Computed properties of Sn2Pt2S4TeSe3 (Cm)

This crystal was derived from SnPtS2Te2 (P2/m; itself made from PtS2 by substitution) by replacing 75% of the Te by Se in an ordered pattern.

How was it computed?
Structure relaxed by r2SCAN+D3(BJ) in our DFT code. Also run on that structure: the hybrid HSE06+D3(BJ) (VASP). Relaxed separately: rVV10 (our DFT code).

Computing times, on virtual CPUs of a shared AMD EPYC server
Method | k-points | One run
r2SCAN+D3(BJ) (our DFT code) | 5×5×5 | 4.2 min on 1 CPU
rVV10 (our DFT code) | 5×5×5 | 2.4 min on 1 CPU
SCAN+rVV10 (VASP) | 5×5×5 | not given
r2SCAN+rVV10 (VASP) | 5×5×5 | not given
HSE12s (our DFT code) | 3×3×3 | 89 s on 2 CPUs
HSE06+D3(BJ) (VASP) | 3×3×3 | not given
One run is the wall time to compute the 12-atom cell from scratch, at fixed geometry with those k-points, plus any analysis of its bands, orbitals and charges, which differs between methods.

Spin-orbit coupling is left out of the properties listed below, though the crystal holds Pt and Te. The formation energy's elemental references include the S8 molecule.

Where are the atoms?
{"space_group": "Cm (No. 8)", "abc_angstrom": [11.748, 7.469, 8.514], "angles": [90, 131.15, 90], "sites": [["S", "4b", 0.0138, 0.2512, 0.3018], ["S", "4b", 0.4849, 0.2503, 0.6987], ["Sn", "2a", 0.999, 0, 0.499], ["Sn", "2a", 0.4936, 0, 0.4939], ["Se", "2a", 0.7066, 0, 0.1534], ["Se", "2a", 0.204, 0, 0.1621], ["Te", "2a", 0.8081, 0, 0.8438], ["Se", "2a", 0.292, 0, 0.8448], ["Pt", "4b", 0.2497, 0.2476, 0.001]]}

What does the calculation predict?
Method | Band gap (eV) | Formation energy (eV/atom) | Volume per atom (Å³) | Bulk modulus (GPa)
r2SCAN+D3(BJ) | 0.78 | −0.497 | 23.44 | n/a
HSE06+D3(BJ) | 1.16 | n/a | n/a | n/a
rVV10 | 0.23 | −0.413 | 23.94 | 40

In r2SCAN+D3(BJ) the gap is indirect; the valence edge is mainly Se p and S p; the conduction edge is mainly Pt d and Se p.

What is known of its stability?
At 0 K, r2SCAN+D3(BJ) finds no imaginary vibration at the zone centre.